Tetragonal SrCaPb2S6 from first principles

This crystal was modelled from SrCaSn2O6 (I-42m; itself made from SrTiO3 by substitution) by replacing Sn by Pb, then replacing O by S.

We optimised the atoms and lattice with plane-wave PBEsol in VASP, keeping the symmetry. For comparison we relaxed it with the machine-learned potential MACE-MPA-0.

Computing times, on virtual CPUs of a shared server
Method | k-points | One run
PBEsol (VASP) | 6×6×6 | 3.7 min on 2 CPUs
MACE-MPA-0 | n/a | under 1 s on 1 CPU
One run is the wall time to compute the 10-atom cell from scratch, at fixed geometry with those k-points, plus any analysis of its bands, orbitals and charges, which differs between methods.

A machine-learned potential finds that this structure, once disturbed, distorts and gains at least 118 meV per atom. The density of states is a broadened average over interpolated bands, and can be 20% or more from the value at the Fermi level itself. The orbitals' densities at the program's own Fermi level add up to more than the PBEsol density of states. Two such values in three are over 10% too low, and some by half. The formation energy's elemental references include the S8 molecule.

{"space_group": "I-42m (No. 121)", "abc_angstrom": [6.889, 6.889, 11.249], "angles": [90, 90, 90], "sites": [["S", "8i", 0.1078, 0.1078, 0.7587], ["S", "4c", 0, 0.5, 0], ["Ca", "2a", 0, 0, 0], ["Sr", "2b", 0, 0, 0.5], ["Pb", "4d", 0, 0.5, 0.25]]}

At 0 K, MACE-MPA-0 finds it unstable, with imaginary vibration at the zone centre (down to 136i cm⁻¹).

Formation energy (eV/atom): PBEsol gives −0.844, MACE-MPA-0 gives −0.835
Volume per atom (Å³): PBEsol gives 26.69, MACE-MPA-0 gives 28.13
Density of states at E_F (states/eV per atom): PBEsol gives 0.08

It has no band gap in PBEsol.